Cs2RhF4Cl2 (I4/mmm)

The starting structure is a calculated one from the Alexandria database (agm004565806).

Our DFT code relaxed the cell in HSE06, with our DFT code's soft PAW datasets, plane waves to 420 eV, Gaussian smearing of 0.02 eV. A copy was also relaxed with r2SCAN (our DFT code) and the machine-learned potential SevenNet-l3i5.

Computing times, on virtual CPUs of a shared AMD EPYC server
Method | k-points | One run
HSE06 (our DFT code) | 5×5×5 | 51 s on 6 CPUs
HSE06 (VASP) | 3×3×3 | not given
r2SCAN (our DFT code) | 5×5×5 | 59 s on 1 CPU
r2SCAN+D3(BJ)-ATM (our DFT code) | 5×5×5 | 34 s on 1 CPU
HSE03 (our DFT code) | 3×3×3 | 28 s on 2 CPUs
SevenNet-l3i5 | n/a | under 1 s on 1 CPU
PBEsol+DMFT (w2dynamics) | 6×6×6 | not given
One run is the wall time to compute the 9-atom cell from scratch, at fixed geometry with those k-points, plus any analysis of its bands, orbitals and charges, which differs between methods. Semilocal runs correct the energies, forces and stresses of HSE06 (VASP) for a coarse k-mesh, and a single run's time leaves them out. DMFT's k-points and times are for primitive cells, which can have fewer atoms, and one run covers its bands and all the iterations of its loop.

Bulk Cs2RhF4Cl2 was computed with parallel spins. At its relaxed geometry under PBEsol, the lower of two antiparallel starts ends within 15 meV per magnetic atom, so the true order is left open.

Band gap (eV): HSE06 gives 2.18, r2SCAN gives 0.49
Formation energy (eV/atom): HSE06 gives −2.034, r2SCAN gives −2.144, SevenNet-l3i5 gives −1.932
Spin moment per atom (μB): HSE06 gives 0.11, r2SCAN gives 0.11
Volume per atom (Å³): HSE06 gives 25.03, r2SCAN gives 23.19, SevenNet-l3i5 gives 24.68
Harmonic-mean hole mass (m_e): r2SCAN gives 2.88
Highest TO phonon at Γ (cm⁻¹): SevenNet-l3i5 gives 470

Dynamical mean-field theory (PBEsol+DMFT in w2dynamics; U = 4.5 eV and J = 0.67 eV on Rh d; a static U of 4 eV on Cl p and 12 eV on F p) describes the paramagnet at 600 K. Such results depend on U and J, and a gap is typically 0.6 eV off. The paramagnet is an insulator, whose states are 56% Rh d just below the gap and 76% just above. It has a gap of about 0.6 eV and unscreened d moments of up to 0.8 μB.

At 0 K, PBEsol in our DFT code finds a vibration that is very soft or unstable.

The crystal is tetragonal (I4/mmm). Its primitive cell in extended XYZ format, in Å:
9
Lattice="-3.5394 3.5394 4.496 3.5394 -3.5394 4.496 3.5394 3.5394 -4.496" pbc="T T T"
F 1.342 1.342 0
F 2.197 2.197 4.496
F 2.197 -2.197 4.496
F -2.197 2.197 4.496
Cl 0 0 2.326
Cl 0 0 6.666
Rh 0 0 0
Cs 0 3.539 2.248
Cs 3.539 0 2.248

Rh has 2 Cl at 2.33 and 4 F at 1.90 Å.